Relaxed structures: BaTaNO2

In BaTaNO2, every Ba atom was replaced by Ca or Sr. Each began in the structure of BaTaNO2, and the atoms and the lattice relaxed within its symmetry.

BaTaNO2 (P4mm), relaxed in WC (GPAW):
{"group": "P4mm", "cell": {"a": 4.06, "c": 4.249}, "sites": [["Ba", "1a", 0, 0, 0.9972], ["N", "1b", 0.5, 0.5, 0.0396], ["O", "2c", 0, 0.5, 0.53], ["Ta", "1b", 0.5, 0.5, 0.4811]]}

BaTaNO2 (P4mm), relaxed in MS0 (VASP):
{"group": "P4mm", "cell": {"a": 4.041, "c": 4.422}, "sites": [["Ba", "1a", 0, 0, 0.9848], ["N", "1b", 0.5, 0.5, 0.0554], ["O", "2c", 0, 0.5, 0.5341], ["Ta", "1b", 0.5, 0.5, 0.4694]]}

BaTaNO2 (P4mm), relaxed in SCAN (VASP):
{"group": "P4mm", "cell": {"a": 4.042, "c": 4.371}, "sites": [["Ba", "1a", 0, 0, 0.9877], ["N", "1b", 0.5, 0.5, 0.0528], ["O", "2c", 0, 0.5, 0.5328], ["Ta", "1b", 0.5, 0.5, 0.4717]]}

BaTaNO2 (P4mm), relaxed in LDA (SIESTA):
{"group": "P4mm", "cell": {"a": 4.027, "c": 4.17}, "sites": [["Ba", "1a", 0, 0, 0.0015], ["N", "1b", 0.5, 0.5, 0.0339], ["O", "2c", 0, 0.5, 0.5285], ["Ta", "1b", 0.5, 0.5, 0.4855]]}

CaTaNO2 (P4mm), unstable to distortion according to a learned potential, relaxed in PBEsol (Quantum ESPRESSO):
{"group": "P4mm", "cell": {"a": 3.855, "c": 4.366}, "sites": [["Ca", "1a", 0, 0, 0.9223], ["N", "1b", 0.5, 0.5, 0.0472], ["O", "2c", 0, 0.5, 0.5691], ["Ta", "1b", 0.5, 0.5, 0.4702]]}

CaTaNO2 (P4mm), unstable to distortion according to a learned potential, relaxed in MS0 (VASP):
{"group": "P4mm", "cell": {"a": 3.825, "c": 4.642}, "sites": [["Ca", "1a", 0, 0, 0.9115], ["N", "1b", 0.5, 0.5, 0.0642], ["O", "2c", 0, 0.5, 0.5722], ["Ta", "1b", 0.5, 0.5, 0.4577]]}

CaTaNO2 (P4mm), unstable to distortion according to a learned potential, relaxed in LDA (SIESTA):
{"group": "P4mm", "cell": {"a": 3.843, "c": 4.274}, "sites": [["Ca", "1a", 0, 0, 0.929], ["N", "1b", 0.5, 0.5, 0.0396], ["O", "2c", 0, 0.5, 0.5681], ["Ta", "1b", 0.5, 0.5, 0.4731]]}

SrTaNO2 (P4mm), relaxed in PBEsol (Quantum ESPRESSO):
{"group": "P4mm", "cell": {"a": 3.959, "c": 4.206}, "sites": [["N", "1b", 0.5, 0.5, 0.0356], ["O", "2c", 0, 0.5, 0.5424], ["Sr", "1a", 0, 0, 0.9763], ["Ta", "1b", 0.5, 0.5, 0.4811]]}

SrTaNO2 (P4mm), relaxed in MS0 (VASP):
{"group": "P4mm", "cell": {"a": 3.962, "c": 4.362}, "sites": [["N", "1b", 0.5, 0.5, 0.0489], ["O", "2c", 0, 0.5, 0.5477], ["Sr", "1a", 0, 0, 0.9629], ["Ta", "1b", 0.5, 0.5, 0.4707]]}

SrTaNO2 (P4mm), relaxed in LDA (SIESTA):
{"group": "P4mm", "cell": {"a": 3.945, "c": 4.136}, "sites": [["N", "1b", 0.5, 0.5, 0.0298], ["O", "2c", 0, 0.5, 0.539], ["Sr", "1a", 0, 0, 0.9849], ["Ta", "1b", 0.5, 0.5, 0.4853]]}

SrTaNO2 (P4mm), held on the lattice of BaTaNO2, relaxed in WC (GPAW):
{"group": "P4mm", "cell": {"a": 4.059, "c": 4.249}, "sites": [["N", "1b", 0.5, 0.5, 0.0407], ["O", "2c", 0, 0.5, 0.5424], ["Sr", "1a", 0, 0, 0.9706], ["Ta", "1b", 0.5, 0.5, 0.4819]]}

SrTaNO2 (P4mm), held on the lattice of BaTaNO2, relaxed in MS0 (VASP):
{"group": "P4mm", "cell": {"a": 4.042, "c": 4.418}, "sites": [["N", "1b", 0.5, 0.5, 0.0562], ["O", "2c", 0, 0.5, 0.5477], ["Sr", "1a", 0, 0, 0.9553], ["Ta", "1b", 0.5, 0.5, 0.4709]]}

SrTaNO2 (P4mm), held on the lattice of BaTaNO2, relaxed in SCAN (VASP):
{"group": "P4mm", "cell": {"a": 4.041, "c": 4.375}, "sites": [["N", "1b", 0.5, 0.5, 0.054], ["O", "2c", 0, 0.5, 0.5466], ["Sr", "1a", 0, 0, 0.9579], ["Ta", "1b", 0.5, 0.5, 0.4727]]}

SrTaNO2 (P4mm), held on the lattice of BaTaNO2, relaxed in LDA (SIESTA):
{"group": "P4mm", "cell": {"a": 4.027, "c": 4.17}, "sites": [["N", "1b", 0.5, 0.5, 0.0343], ["O", "2c", 0, 0.5, 0.5388], ["Sr", "1a", 0, 0, 0.9803], ["Ta", "1b", 0.5, 0.5, 0.4857]]}
